NbV5 (Cmmm)

The starting structure is a calculated one from the Alexandria database (agm001193852).

Method
We optimised the atoms and lattice with plane-wave r2SCAN in our DFT code, keeping the symmetry. For comparison we relaxed it with the hybrid HSE06 (our DFT code), PBEsol (our DFT code) and the machine-learned potential PET-OMAD-S.

Computing times, on virtual CPUs of a shared AMD EPYC server
Method | k-points | One run
r2SCAN (our DFT code) | 9×9×12 | 84 s on 1 CPU
r2SCAN (VASP) | 9×9×12 | not given
PBEsol (our DFT code) | 9×9×12 | 51 s on 1 CPU
r2SCAN (our DFT code, second run) | 9×9×12 | 45 s on 1 CPU
HSE06 (our DFT code) | 7×7×10 | 1.8 min on 6 CPUs
PET-OMAD-S | n/a | under 1 s on 1 CPU
One run is the wall time to compute the 6-atom cell from scratch, at fixed geometry with those k-points, plus any analysis of its bands, orbitals and charges, which differs between methods.

HSE06 tends to make a metal's bands too wide and its moments too large, so a GGA is often nearer to measurement. The density of states is a broadened average over interpolated bands, and can be 20% or more from the value at the Fermi level itself. The k-mesh alone can make changes of about 3% in the density of states, so its trend here is hardly resolved.

Structure
The crystal is orthorhombic (Cmmm). Its primitive cell in POSCAR format:
NbV5
1.0
5.4819 4.0892 0
-6.839 -0.0149 0
0 0 3.0347
V Nb
5 1
Direct
0.5 0.5 0.5
0.6718 0.3282 0
0.3282 0.6718 0
0.8254 0.1746 0.5
0.1746 0.8254 0.5
0 0 0

Stability
At 0 K, PBEsol finds no imaginary vibration at the zone centre. In r2SCAN it is unstable against its elements.

Properties
Property | r2SCAN | HSE06 | PBEsol | PET-OMAD-S
Formation energy (eV/atom) | 0.036 | 0.037 | 0.033 | 0.034
Volume per atom (Å³) | 14.10 | 13.93 | 13.76 | 13.74
Bulk modulus (GPa) | n/a | n/a | 190 | 159
Density of states at E_F (states/eV per atom) | 1.61 | 1.16 | 1.66 | n/a
Shear modulus (GPa) | n/a | n/a | 35 | 14
Debye temperature from elasticity (K) | n/a | n/a | 313 | 201
Highest phonon at Γ (cm⁻¹) | n/a | n/a | 274 | 271

It has no band gap in r2SCAN, and the states at the Fermi level are mainly V d. It has none in HSE06 either.